Relaxed structures: Hg2Tl4SeO

In Hg2Tl4SeO, a fraction x of the Se atoms was replaced by Te. Every composition used one cell of 16 atoms with 2 of these sites, and the atoms and the lattice relaxed.

Hg2Tl4SeO (P2/m), relaxed in PBEsol (VASP):
{"group": "P2/m", "cell": {"a": 7.098, "b": 3.918, "c": 8.064, "beta": 105.59}, "sites": [["Hg", "1a", 0, 0, 0], ["Hg", "1e", 0.5, 0.5, 0], ["O", "1g", 0.5, 0, 0.5], ["Se", "1f", 0, 0.5, 0.5], ["Tl", "2m", 0.2816, 0, 0.6996], ["Tl", "2n", 0.3082, 0.5, 0.3126]]}

Hg2Tl4SeO (P2/m), relaxed in r2SCAN (VASP) (doubtful: it relaxed to a cell whose proportions differ from the given one's by over 8%):
{"group": "P2/m", "cell": {"a": 7.022, "b": 3.882, "c": 9.067, "beta": 103.38}, "sites": [["Hg", "1a", 0, 0, 0], ["Hg", "1e", 0.5, 0.5, 0], ["O", "1g", 0.5, 0, 0.5], ["Se", "1f", 0, 0.5, 0.5], ["Tl", "2m", 0.2768, 0, 0.6861], ["Tl", "2n", 0.3159, 0.5, 0.3298]]}

Hg2Tl4SeO (P2/m), relaxed in MS0 (VASP):
{"group": "P2/m", "cell": {"a": 7.196, "b": 4.008, "c": 8.138, "beta": 106.15}, "sites": [["Hg", "1a", 0, 0, 0], ["Hg", "1e", 0.5, 0.5, 0], ["O", "1g", 0.5, 0, 0.5], ["Se", "1f", 0, 0.5, 0.5], ["Tl", "2m", 0.2831, 0, 0.6973], ["Tl", "2n", 0.3079, 0.5, 0.3141]]}

Hg4Tl8TeSeO2 (C2/m), unstable to distortion according to a learned potential, relaxed in r2SCAN (VASP) (doubtful: it relaxed to a cell whose proportions differ from the given one's by over 8%):
{"group": "C2/m", "cell": {"a": 14.553, "b": 8.009, "c": 9.9, "beta": 121.03}, "sites": [["Hg", "2a", 0, 0, 0], ["Hg", "2b", 0, 0.5, 0], ["Hg", "4e", 0.25, 0.25, 0], ["O", "4f", 0.25, 0.25, 0.5], ["Se", "2c", 0, 0, 0.5], ["Te", "2d", 0, 0.5, 0.5], ["Tl", "4i", 0.2435, 0, 0.6727], ["Tl", "4i", 0.2495, 0, 0.3239], ["Tl", "8j", 0.0491, 0.24, 0.3096]]}

Hg4Tl8TeSeO2 (C2/m), unstable to distortion according to a learned potential, relaxed in MS0 (VASP):
{"group": "C2/m", "cell": {"a": 14.803, "b": 8.221, "c": 9.105, "beta": 123.8}, "sites": [["Hg", "2a", 0, 0, 0], ["Hg", "2b", 0, 0.5, 0], ["Hg", "4e", 0.25, 0.25, 0], ["O", "4f", 0.25, 0.25, 0.5], ["Se", "2d", 0, 0.5, 0.5], ["Te", "2c", 0, 0, 0.5], ["Tl", "4i", 0.2469, 0.5, 0.3097], ["Tl", "4i", 0.247, 0.5, 0.6896], ["Tl", "8j", 0.0464, 0.2575, 0.2996]]}

Hg2Tl4TeO (P2/m), relaxed in PBEsol (VASP):
{"group": "P2/m", "cell": {"a": 7.576, "b": 4.104, "c": 7.711, "beta": 107.69}, "sites": [["Hg", "1a", 0, 0, 0], ["Hg", "1e", 0.5, 0.5, 0], ["O", "1g", 0.5, 0, 0.5], ["Te", "1f", 0, 0.5, 0.5], ["Tl", "2m", 0.3036, 0, 0.7036], ["Tl", "2n", 0.3137, 0.5, 0.3054]]}

Hg2Tl4TeO (P2/m), relaxed in r2SCAN (VASP) (doubtful: it relaxed to a cell whose proportions differ from the given one's by over 8%):
{"group": "P2/m", "cell": {"a": 7.51, "b": 4.174, "c": 8.343, "beta": 106.46}, "sites": [["Hg", "1a", 0, 0, 0], ["Hg", "1e", 0.5, 0.5, 0], ["O", "1g", 0.5, 0, 0.5], ["Te", "1f", 0, 0.5, 0.5], ["Tl", "2m", 0.3036, 0, 0.6961], ["Tl", "2n", 0.3193, 0.5, 0.3183]]}
